Computed properties of K2PbGe2Se4 (C2/m)

K2PbGe2Se4 was built from K2PbSn2Se4 (C2/m) by replacing Sn by Ge.

HSE06: hybrid DFT (VASP), gave the structure
r2SCAN: meta-GGA DFT (VASP), relaxed for itself
MACE-MPA-0: machine-learned potential, relaxed for itself

Computing times, on virtual CPUs of a shared AMD EPYC server
Method | k-points | One run
HSE06 (VASP) | 3×2×3 | 5 min on 12 CPUs
r2SCAN (VASP) | 6×3×6 | 3.9 min on 4 CPUs
B3PW91 (VASP) | 3×2×3 | 2.4 min on 16 CPUs
G0W0@PBEsol (VASP) | 4×2×4 | 31 min on 16 CPUs
MACE-MPA-0 | n/a | under 1 s on 1 CPU
One run is the wall time to compute the 9-atom cell from scratch, at fixed geometry with those k-points, plus any analysis of its bands, orbitals and charges, which differs between methods. Semilocal runs correct the energies, forces and stresses of HSE06 (VASP) for a coarse k-mesh, and a single run's time leaves them out.

Spin-orbit coupling is left out of the properties listed below, though the crystal holds Pb. The HSE06 k-mesh is coarse, which can put its gap about 0.1 eV off.

The crystal is monoclinic (C2/m). Its primitive cell in JSON:
{"lattice_angstrom": [[0.0, 3.9919, 0.0], [-3.9568, 0.0, 7.5408], [8.5897, -1.996, -0.0445]], "species": ["K", "K", "Se", "Se", "Se", "Se", "Ge", "Ge", "Pb"], "fractional": [[0.1191, 0.5382, 0.2383], [0.8809, 0.4618, 0.7617], [0.1958, 0.2461, 0.3916], [0.8042, 0.7539, 0.6084], [0.4466, 0.2083, 0.8931], [0.5534, 0.7917, 0.1069], [0.2978, 0.951, 0.5955], [0.7022, 0.049, 0.4045], [0.0, 0.0, 0.0]]}

At 0 K, MACE-MPA-0 finds no imaginary vibration in a supercell of 18 atoms.

Band gap (eV): HSE06 gives 1.23, r2SCAN gives 0.99
Formation energy (eV/atom): HSE06 gives −0.688, r2SCAN gives −0.746, MACE-MPA-0 gives −0.659
Volume per atom (Å³): HSE06 gives 28.65, r2SCAN gives 28.29, MACE-MPA-0 gives 29.59
Bulk modulus (GPa): MACE-MPA-0 gives 18

In HSE06 the gap is indirect. The hybrid B3PW91 in the program VASP disagrees on the band gap, giving 1.71 eV. LDA in the program GPAW disagrees on the band gap, giving 0.66 eV. mBEEF in the program VASP has no result, as its relaxation didn't settle in 14 steps.